WTeO6 (P6/mmm)

WTeO6 was modelled from WMoO6 (Cmmm; itself made from WO3 by substitution) by replacing Mo by Te, then rearranging the Te and W atoms into a pattern of space group P6/mmm.

VASP relaxed the cell in r2SCAN, with PBE PAW potentials (O, Te, W_sv), a 520 eV cutoff, Gaussian smearing of 0.02 eV. That geometry also served for the hybrid PBE0@PBE (GPAW). A copy was also relaxed with PBEsol (VASP).

Computing times, on virtual CPUs of a shared Intel Xeon server
Method | k-points | One run
r2SCAN (VASP) | 4×4×3 | not given
r2SCAN (GPAW) | 4×4×3 | 26 min on 8 CPUs
PBEsol (VASP) | 4×4×3 | not given
SCAN (VASP) | 4×4×3 | not given
PBE0@PBE (GPAW) | 2×2×2 | 5.4 min on 6 CPUs
One run is the wall time to compute the 24-atom cell from scratch, at fixed geometry with those k-points, plus any analysis of its bands, orbitals and charges, which differs between methods.

A machine-learned potential finds that this structure, once disturbed, distorts and gains at least 16 meV per atom. Spin-orbit coupling is left out of the properties listed below, though the crystal holds Te and W.

data_WTeO6
_symmetry_space_group_name_H-M 'P6/mmm'
_symmetry_Int_Tables_number 191
_cell_length_a 7.317
_cell_length_b 7.317
_cell_length_c 7.566
_cell_angle_alpha 90
_cell_angle_beta 90
_cell_angle_gamma 120
loop_
_atom_site_label
_atom_site_fract_x
_atom_site_fract_y
_atom_site_fract_z
O1 0.204 0.408 0
O2 0 0.5 0.2491
O3 0.2126 0.4252 0.5
Te1 0 0.5 0
W1 0 0.5 0.5

At 0 K, the machine-learned potential PET-OMat-S finds it unstable, with imaginary vibration at the zone centre (down to 101i cm⁻¹). In r2SCAN another ordering, of space group Cmmm, lies 15 meV/atom lower.

Property | r2SCAN | PBE0@PBE | PBEsol
Band gap (eV) | 0.78 | 2.57 | 0.09
Formation energy (eV/atom) | −1.608 | n/a | −1.536
Volume per atom (Å³) | 14.61 | n/a | 14.77
Harmonic-mean electron mass (m_e) | 0.263 | n/a | n/a

In r2SCAN the gap is direct; the valence edge is mainly O p.